Relaxed structures: Zr2MoGe2

Biaxial strain was applied to Zr2MoGe2 in the (100) plane. Positive strain is tensile. Indices refer to the conventional cell of the ordered crystal (P4/mbm). The atoms and the rest of the lattice relaxed, so that the only stress is the imposed one.

Zr2MoGe2 (P4/mbm), +1% biaxial strain in the (100) plane, relaxed in r2SCAN (VASP):
{"group": "Pbam", "cell": {"a": 6.761, "b": 6.898, "c": 3.867}, "sites": [["Ge", "4h", 0.1297, 0.3662, 0.5], ["Mo", "2b", 0, 0, 0.5], ["Zr", "4g", 0.1808, 0.6659, 0]]}

Zr2MoGe2 (P4/mbm), +1% biaxial strain in the (100) plane, relaxed in PBEsol (VASP):
{"group": "Pbam", "cell": {"a": 6.717, "b": 6.848, "c": 3.833}, "sites": [["Ge", "4h", 0.1304, 0.3659, 0.5], ["Mo", "2b", 0, 0, 0.5], ["Zr", "4g", 0.1796, 0.6665, 0]]}

Zr2MoGe2 (P4/mbm), +2% biaxial strain in the (100) plane, relaxed in r2SCAN (VASP):
{"group": "Pbam", "cell": {"a": 6.706, "b": 6.966, "c": 3.905}, "sites": [["Ge", "4h", 0.1287, 0.3646, 0.5], ["Mo", "2b", 0, 0, 0.5], ["Zr", "4g", 0.1859, 0.6607, 0]]}

Zr2MoGe2 (P4/mbm), +2% biaxial strain in the (100) plane, relaxed in PBEsol (VASP):
{"group": "Pbam", "cell": {"a": 6.659, "b": 6.916, "c": 3.871}, "sites": [["Ge", "4h", 0.1292, 0.3642, 0.5], ["Mo", "2b", 0, 0, 0.5], ["Zr", "4g", 0.185, 0.6609, 0]]}

Zr2MoGe2 (P4/mbm), +3% biaxial strain in the (100) plane, relaxed in r2SCAN (VASP):
{"group": "Pbam", "cell": {"a": 6.661, "b": 7.034, "c": 3.943}, "sites": [["Ge", "4h", 0.1282, 0.3636, 0.5], ["Mo", "2b", 0, 0, 0.5], ["Zr", "4g", 0.1893, 0.6572, 0]]}

Zr2MoGe2 (P4/mbm), +3% biaxial strain in the (100) plane, relaxed in PBEsol (VASP):
{"group": "Pbam", "cell": {"a": 6.613, "b": 6.984, "c": 3.909}, "sites": [["Ge", "4h", 0.1286, 0.3629, 0.5], ["Mo", "2b", 0, 0, 0.5], ["Zr", "4g", 0.1886, 0.6573, 0]]}

Zr2MoGe2 (P4/mbm), +3% biaxial strain in the (100) plane, other dimensions held, relaxed in r2SCAN (VASP):
{"group": "Pbam", "cell": {"a": 6.83, "b": 7.034, "c": 3.943}, "sites": [["Ge", "4h", 0.1295, 0.3645, 0.5], ["Mo", "2b", 0, 0, 0.5], ["Zr", "4g", 0.1847, 0.6614, 0]]}

Zr2MoGe2 (P4/mbm), +3% biaxial strain in the (100) plane, other dimensions held, relaxed in PBEsol (VASP):
{"group": "Pbam", "cell": {"a": 6.78, "b": 6.984, "c": 3.909}, "sites": [["Ge", "4h", 0.1301, 0.364, 0.5], ["Mo", "2b", 0, 0, 0.5], ["Zr", "4g", 0.1835, 0.6618, 0]]}
